Relaxed structures: CaLa3Fe4O12

One point defect at a time was put into CaLa3Fe4O12: O vacancy (site 1 of 8); O vacancy (site 5 of 8). The perfect cell has 40 atoms. Its lattice was held, and the atoms relaxed.

A neutral O vacancy (site 1 of 8) in CaLa3Fe4O12 (Pm), 40-atom cell, spin-polarized, relaxed in r2SCAN:
39
Lattice="-5.5064 0 5.5204 -5.4949 0 -5.5204 0.0057 -7.7826 -5.5204" pbc="T T T"
Fe -5.457 -5.881 -8.439
O -3.901 -5.513 -7.271
O -6.688 -6.236 -6.876
La -5.412 -3.827 -5.859
Fe -8.172 -5.853 -5.704
Fe -2.726 -5.857 -5.696
O -7.771 -3.884 -5.662
O -9.721 -5.638 -4.538
O -4.246 -5.439 -4.475
O -4.22 -2.145 -4.538
O -7.058 -6.167 -4.15
O -1.505 -6.11 -4.135
O -7.006 -1.672 -4.135
La -8.236 -3.887 -3.111
La -2.736 -3.895 -3.111
Fe -5.468 -5.891 -2.952
O -5.055 0 -3.046
O -5.843 -3.889 -2.852
O -0.342 -3.894 -2.852
Fe -5.463 -1.901 -2.919
O -3.906 -2.27 -1.751
O -3.862 -5.654 -1.731
O -9.362 -2.129 -1.731
O -6.641 -6.19 -1.378
O -1.14 -1.593 -1.378
O -6.693 -1.547 -1.355
La -5.417 -3.956 -0.339
Fe -8.178 -1.93 -0.184
Fe -2.732 -1.926 -0.176
O -3.176 0 -0.196
O -7.777 -3.899 -0.141
Ca -5.513 0 0.025
Ca -0.133 0 0.086
O -4.252 -2.344 1.045
O -7.064 -1.616 1.37
O -5.04 0 2.38
Fe -5.473 -1.892 2.569
La -2.677 0 2.671
La -8.185 0 2.824

A neutral O vacancy (site 1 of 8) in CaLa3Fe4O12 (Pm), 40-atom cell, spin-polarized, relaxed in PBEsol (doubtful):
39
Lattice="-5.3841 0 5.3479 -5.3941 0 -5.369 -0.005 -7.5873 -5.3584" pbc="T T T"
Fe -5.356 -5.732 -8.212
O -3.88 -5.509 -6.985
O -6.628 -6.005 -6.731
Fe -8.036 -5.751 -5.553
La -5.331 -3.759 -5.621
O -7.759 -3.716 -5.601
Fe -2.654 -5.722 -5.535
O -9.467 -5.551 -4.355
O -4.084 -5.422 -4.3
O -4.078 -2.036 -4.344
O -6.865 -5.899 -4.116
O -1.421 -5.842 -4.097
O -6.81 -1.745 -4.108
La -8.059 -3.797 -2.957
Fe -5.353 -5.735 -2.865
La -2.67 -3.79 -2.947
Fe -5.351 -1.855 -2.853
O -5.094 0 -2.942
O -5.607 -3.794 -2.794
O -0.218 -3.793 -2.783
O -3.845 -5.608 -1.612
O -3.875 -2.078 -1.627
O -9.234 -1.98 -1.623
O -6.583 -5.963 -1.394
O -6.623 -1.582 -1.372
O -1.194 -1.625 -1.384
La -5.326 -3.829 -0.263
O -7.754 -3.871 -0.243
Fe -2.649 -1.866 -0.177
Fe -8.031 -1.836 -0.194
Ca -5.362 0 -0.068
O -2.984 0 -0.119
Ca -0.059 0 -0.016
O -4.079 -2.165 1.058
O -6.86 -1.688 1.243
O -5.088 0 2.361
Fe -5.348 -1.852 2.493
La -2.645 0 2.508
La -8.022 0 2.659

A neutral O vacancy (site 5 of 8) in CaLa3Fe4O12 (Pm), 40-atom cell, spin-polarized, relaxed in r2SCAN:
39
Lattice="-5.5064 0 5.5204 -5.4949 0 -5.5204 0.0057 -7.7826 -5.5204" pbc="T T T"
O -5.129 -7.728 -8.483
Fe -5.419 -5.807 -8.526
O -3.973 -5.53 -7.214
O -8.514 -7.683 -5.852
Fe -8.142 -5.881 -5.775
La -5.373 -3.794 -5.794
Fe -2.722 -5.874 -5.676
O -7.787 -4.021 -5.738
Ca -10.947 -7.752 -5.493
O -9.821 -5.458 -4.468
O -4.239 -5.471 -4.463
O -4.258 -2.099 -4.522
O -6.994 -6.14 -4.317
O -7.054 -1.786 -4.099
O -1.568 -6.1 -4.018
La -8.238 -3.923 -3.121
La -2.75 -3.875 -3.125
Fe -5.445 -5.885 -2.97
O -5.801 -3.91 -2.871
Fe -5.463 -1.888 -2.92
O -0.419 -3.925 -2.699
O -9.354 -2.233 -1.769
O -3.855 -2.212 -1.768
O -3.793 -5.618 -1.728
O -6.672 -6.174 -1.407
O -6.599 -1.638 -1.324
O -1.107 -1.57 -1.302
La -5.433 -3.896 -0.39
Fe -8.171 -1.895 -0.189
Fe -2.7 -1.93 -0.18
O -3.177 -0.015 -0.17
O -7.813 -3.881 -0.122
Ca -5.484 -0.127 0.097
O -4.269 -2.34 1.03
O -7.056 -1.675 1.445
O -5.079 -0.014 2.417
Fe -5.483 -1.942 2.616
La -2.741 -0.071 2.654
La -8.193 -0.016 2.798

A neutral O vacancy (site 5 of 8) in CaLa3Fe4O12 (Pm), 40-atom cell, spin-polarized, relaxed in PBEsol (doubtful):
39
Lattice="-5.3841 0 5.3479 -5.3941 0 -5.369 -0.005 -7.5873 -5.3584" pbc="T T T"
Fe -5.383 -5.697 -8.182
O -5.178 -7.557 -8.148
O -3.988 -5.492 -6.916
O -7.689 -3.85 -5.679
O -8.289 -7.526 -5.634
Fe -8.006 -5.706 -5.604
La -5.297 -3.711 -5.56
O -2.995 -7.555 -5.484
Fe -2.683 -5.719 -5.524
O -6.733 -5.889 -4.277
O -9.465 -5.416 -4.272
O -4.05 -5.426 -4.28
O -4.108 -1.978 -4.272
O -6.784 -1.757 -4.079
O -1.43 -5.863 -4.035
La -2.7 -3.757 -2.951
Fe -5.341 -5.747 -2.893
La -8.051 -3.819 -2.935
La -8.045 -7.586 -2.789
O -5.591 -3.777 -2.833
Fe -5.364 -1.851 -2.837
O -0.311 -3.807 -2.696
O -9.289 -2.108 -1.664
O -3.824 -5.514 -1.638
O -3.917 -2.06 -1.636
O -6.648 -5.933 -1.448
O -6.576 -1.713 -1.415
O -1.169 -1.57 -1.413
La -5.35 -3.827 -0.269
O -7.789 -3.832 -0.21
Fe -2.641 -1.865 -0.187
Fe -8.031 -1.85 -0.194
Ca -5.368 -7.567 -0.052
Ca -5.349 -0.118 -0.053
O -4.106 -2.215 1.089
O -6.79 -1.741 1.282
O -5.075 -0.05 2.371
Fe -5.36 -1.894 2.512
La -2.678 -0.054 2.53
